Relaxed structures: FePd

One point defect at a time was put into FePd: Fe vacancy; Pd vacancy; Fe-on-Pd antisite. The perfect cell has 32 atoms. Its lattice was held, and the atoms relaxed.

A neutral Fe vacancy in FePd (R-3m), 32-atom cell, spin-polarized, relaxed in PBEsol (VASP):
{"group": "R-3m", "cell": {"a": 10.69, "c": 12.858}, "sites": [["Fe", "9d", 0, 0.5, 0.5], ["Fe", "18g", 0, 0.2538, 0.5], ["Fe", "18h", 0.0832, 0.1663, 0.1675], ["Pd", "3a", 0, 0, 0], ["Pd", "9e", 0, 0.5, 0], ["Pd", "18f", 0, 0.2497, 0], ["Pd", "18h", 0.0831, 0.1661, 0.6627]]}

A neutral Pd vacancy in FePd (R-3m), 32-atom cell, spin-polarized, relaxed in PBEsol (VASP):
{"group": "R-3m", "cell": {"a": 10.69, "c": 12.858}, "sites": [["Fe", "3b", 0, 0, 0.5], ["Fe", "9d", 0, 0.5, 0.5], ["Fe", "18g", 0, 0.2511, 0.5], ["Fe", "18h", 0.0818, 0.1636, 0.1642], ["Pd", "9e", 0, 0.5, 0], ["Pd", "18f", 0, 0.2449, 0], ["Pd", "18h", 0.0838, 0.1677, 0.6672]]}

A neutral Fe-on-Pd antisite in FePd (R-3m), 32-atom cell, spin-polarized, relaxed in PBEsol (VASP):
{"group": "R-3m", "cell": {"a": 10.69, "c": 12.858}, "sites": [["Fe", "3a", 0, 0, 0], ["Fe", "3b", 0, 0, 0.5], ["Fe", "9d", 0, 0.5, 0.5], ["Fe", "18g", 0, 0.2525, 0.5], ["Fe", "18h", 0.081, 0.1619, 0.1665], ["Pd", "9e", 0, 0.5, 0], ["Pd", "18f", 0, 0.2465, 0], ["Pd", "18h", 0.0838, 0.1675, 0.6654]]}
